Computed properties of BiSbMnFeO6 (R3)

BiSbMnFeO6 was modelled from Bi2MnFeO6 (R3; itself made from BiFeO3 by substitution) by replacing 50% of the Bi by Sb in an ordered pattern.

How was it computed?
PBEsol: plane-wave DFT (VASP), gave the structure
PET-OMat-S: machine-learned potential, relaxed for itself
r2SCAN: meta-GGA DFT (VASP), at the PBEsol geometry

Computing times, on virtual CPUs of a shared server
Method | k-points | One run
PBEsol (VASP) | 8×8×8 | 3.2 min on 6 CPUs
r2SCAN (VASP) | 8×8×8 | 5.9 min on 12 CPUs
PET-OMat-S | n/a | under 1 s on 1 CPU
One run is the wall time to compute the 10-atom cell from scratch, at fixed geometry with those k-points, plus any analysis of its bands, orbitals and charges, which differs between methods.

A machine-learned potential finds that this structure, once disturbed, distorts and gains at least 19 meV per atom. The density of states is a broadened average over interpolated bands, and can be 20% or more from the value at the Fermi level itself. The orbitals' densities at the program's own Fermi level add up to more than the PBEsol density of states. Two such values in three are over 10% too low, and some by half. PBEsol often misses the gap of magnetic compounds like this one. The formation energy's elemental references include antiferromagnetic fcc Mn. Bulk BiSbMnFeO6 was computed with parallel spins. At its relaxed geometry under PBEsol, one antiparallel start ends within 15 meV per magnetic atom, so the true order is left open.

Where are the atoms?
data_BiSbMnFeO6
_symmetry_space_group_name_H-M 'R3'
_symmetry_Int_Tables_number 146
_cell_length_a 5.472
_cell_length_b 5.472
_cell_length_c 13.605
_cell_angle_alpha 90
_cell_angle_beta 90
_cell_angle_gamma 120
loop_
_atom_site_label
_atom_site_fract_x
_atom_site_fract_y
_atom_site_fract_z
O1 0.355 0.2397 0.2089
O2 0.0133 0.4455 0.0507
Mn1 0 0 0.7903
Fe1 0 0 0.2765
Sb1 0 0 0.4932
Bi1 0 0 0.0074

What is known of its stability?
At 0 K, PET-OMat-S finds it unstable, with imaginary vibration at the zone centre (down to 384i cm⁻¹).

What does the calculation predict?
Formation energy (eV/atom): PBEsol gives −1.384
Spin moment per atom (μB): PBEsol gives 0.70, r2SCAN gives 0.76
Volume per atom (Å³): PBEsol gives 11.76, PET-OMat-S gives 13.03
Density of states within 0.4 eV of E_F (states/eV per atom): PBEsol gives 0.35, r2SCAN gives 0.39

It has no band gap in PBEsol, and the states at the Fermi level are mainly Fe d and Mn d.